Al4S4IClBr2 (P1)

Al4S4IClBr2 was built from Al2S2ClBr (Cm) by replacing 50% of the Cl by I in an ordered pattern.

Method
VASP relaxed the cell in HSE06+D3, with PBE PAW potentials (Al, S, Cl, Br, I_GW), a 370 eV cutoff, Gaussian smearing of 0.02 eV, 25% exact exchange screened at 0.2 1/Å, and energies, forces and stresses corrected to twice the k-points along each axis by r2SCAN's change. A copy was also relaxed with r2SCAN+D3(BJ) (our DFT code).

Computing times, on virtual CPUs of a shared AMD EPYC server
Method | k-points | One run
HSE06+D3 (VASP) | 2×2×2 | not given
r2SCAN+D3(BJ) (our DFT code) | 5×4×4 | 2.3 min on 1 CPU
r2SCAN+D4 (VASP) | 5×4×4 | not given
mTASK (VASP) | 5×4×4 | not given
PBE0 (our DFT code) | 3×3×2 | 1.8 min on 1 CPU
One run is the wall time to compute the 12-atom cell from scratch, at fixed geometry with those k-points, plus any analysis of its bands, orbitals and charges, which differs between methods. Semilocal runs correct the energies, forces and stresses of HSE06+D3 (VASP) for a coarse k-mesh, and a single run's time leaves them out.

Spin-orbit coupling is left out of the properties listed below, though the crystal holds I. The formation energy's elemental references include the Br2 molecule, the I2 molecule and the S8 molecule. HSE06+D3 (VASP): In tests on layered crystals, this functional mostly had a layer's own lattice within 1%, but put the layers 2 to 3% too far apart. The HSE06+D3 k-mesh is coarse, which can put its gap about 0.05 eV off.

Properties
Property | Method and value
Band gap (eV) | HSE06+D3 gives 3.96, r2SCAN+D3(BJ) gives 3.35
Formation energy (eV/atom) | r2SCAN+D3(BJ) gives −1.363
Volume per atom (Å³) | HSE06+D3 gives 28.75, r2SCAN+D3(BJ) gives 27.11

In HSE06+D3 the valence edge is mainly I p. Local-orbital LDA in the program CP2K has no result, as its relaxation didn't settle in 14 steps. Local-orbital LDA in the program SIESTA has no result, as its relaxation didn't settle in 14 steps.

Stability
At 0 K, HSE06+D3 finds no imaginary vibration at the zone centre.

Structure
The crystal is triclinic (P1). Its primitive cell in POSCAR format:
Al4S4IClBr2
1.0
7.2074 1.849 0.1231
4.6454 -1.8448 6.5554
-0.0023 -7.3897 -0.003
Al S I Cl Br
4 4 1 1 2
Direct
0.9894 0.0094 0.995
0.9891 0.0069 0.4953
0.3793 0.9066 0.368
0.3779 0.9097 0.8673
0.1465 0.7991 0.8376
0.1445 0.7988 0.3352
0.223 0.118 0.0273
0.2224 0.1166 0.5257
0.7971 0.6356 0.5405
0.7332 0.6837 0.0125
0.6074 0.2528 0.8389
0.6081 0.2547 0.3381